Relaxed structures: Fe2Co2PtNi3

A uniaxial stress strained Fe2Co2PtNi3 along [100]. Positive strain is tensile. Indices refer to the conventional cell of the ordered crystal (Pmm2). On the tetragonal axes of the simpler crystal in which Co and Ni aren't told apart, [100] is of the type <100>. The atoms and the rest of the lattice relaxed, so that the only stress is the imposed one.

Fe2Co2PtNi3 (Pmm2), -0.8% uniaxial strain along [100], spin-polarized, relaxed in PBE (Quantum ESPRESSO):
{"group": "Pmm2", "cell": {"a": 3.601, "b": 3.644, "c": 7.201}, "sites": [["Co", "1c", 0.5, 0, 0.762], ["Co", "1d", 0.5, 0.5, 0.9983], ["Fe", "1a", 0, 0, 0.5037], ["Fe", "1a", 0, 0, 0.9982], ["Ni", "1b", 0, 0.5, 0.2391], ["Ni", "1b", 0, 0.5, 0.7581], ["Ni", "1c", 0.5, 0, 0.2401], ["Pt", "1d", 0.5, 0.5, 0.5004]]}

Fe2Co2PtNi3 (Pmm2), -1.6% uniaxial strain along [100], spin-polarized, relaxed in PBE (Quantum ESPRESSO):
{"group": "Pmm2", "cell": {"a": 3.572, "b": 3.656, "c": 7.222}, "sites": [["Co", "1c", 0.5, 0, 0.7614], ["Co", "1d", 0.5, 0.5, 0.9985], ["Fe", "1a", 0, 0, 0.5038], ["Fe", "1a", 0, 0, 0.9982], ["Ni", "1b", 0, 0.5, 0.2387], ["Ni", "1b", 0, 0.5, 0.7585], ["Ni", "1c", 0.5, 0, 0.2406], ["Pt", "1d", 0.5, 0.5, 0.5004]]}

Fe2Co2PtNi3 (Pmm2), -2.4% uniaxial strain along [100], spin-polarized, relaxed in PBE (Quantum ESPRESSO):
{"group": "Pmm2", "cell": {"a": 3.542, "b": 3.67, "c": 7.243}, "sites": [["Co", "1c", 0.5, 0, 0.7608], ["Co", "1d", 0.5, 0.5, 0.9987], ["Fe", "1a", 0, 0, 0.5038], ["Fe", "1a", 0, 0, 0.9982], ["Ni", "1b", 0, 0.5, 0.2384], ["Ni", "1b", 0, 0.5, 0.7588], ["Ni", "1c", 0.5, 0, 0.241], ["Pt", "1d", 0.5, 0.5, 0.5003]]}

Fe2Co2PtNi3 (Pmm2), -2.4% uniaxial strain along [100], other dimensions held, spin-polarized, relaxed in PBE (Quantum ESPRESSO):
{"group": "Pmm2", "cell": {"a": 3.542, "b": 3.632, "c": 7.181}, "sites": [["Co", "1c", 0.5, 0, 0.7614], ["Co", "1d", 0.5, 0.5, 0.9987], ["Fe", "1a", 0, 0, 0.5036], ["Fe", "1a", 0, 0, 0.9982], ["Ni", "1b", 0, 0.5, 0.2386], ["Ni", "1b", 0, 0.5, 0.7587], ["Ni", "1c", 0.5, 0, 0.2405], ["Pt", "1d", 0.5, 0.5, 0.5004]]}
